Crystal record: HfTa3C4 (P-43m)

This crystal was modelled from SiC (F-43m) by replacing Si by Hf, then replacing 75% of the Hf by Ta in an ordered pattern.

Structure relaxed by PBEsol in the program VASP. Relaxed separately: the machine-learned potential PET-MAD-S 1.6.

Computing times, on virtual CPUs of a shared server
Method | k-points | One run
PBEsol (VASP) | 7×7×7 | 40 s on 1 CPU
MS2 (VASP) | 7×7×7 | 2.5 min on 1 CPU
PET-MAD-S 1.6 | n/a | under 1 s on 1 CPU
One run is the wall time to compute the 8-atom cell from scratch, at fixed geometry with those k-points, plus any analysis of its bands, orbitals and charges, which differs between methods.

The density of states is a broadened average over interpolated bands, and can be 20% or more from the value at the Fermi level itself. The formation energy's elemental references include diamond-cubic C.

Cubic, P-43m (No. 215), with a = 4.840 Å
C 4e (0.243, 0.243, 0.243)
Ta 3d (0, 0, 1/2)
Hf 1b (1/2, 1/2, 1/2)

At 0 K, PBEsol finds no imaginary vibration at the zone centre. Its PBEsol energy of mixing from HfC and TaC in the F-43m structure is −25 meV/atom.

Formation energy (eV/atom): PBEsol gives −0.139, PET-MAD-S 1.6 gives −0.340
Volume per atom (Å³): PBEsol gives 14.17, PET-MAD-S 1.6 gives 14.40
Bulk modulus (GPa): PBEsol gives 221, PET-MAD-S 1.6 gives 205
Density of states within 0.4 eV of E_F (states/eV per atom): PBEsol gives 0.33
Shear modulus (GPa): PBEsol gives 81, PET-MAD-S 1.6 gives 84

It has no band gap in PBEsol.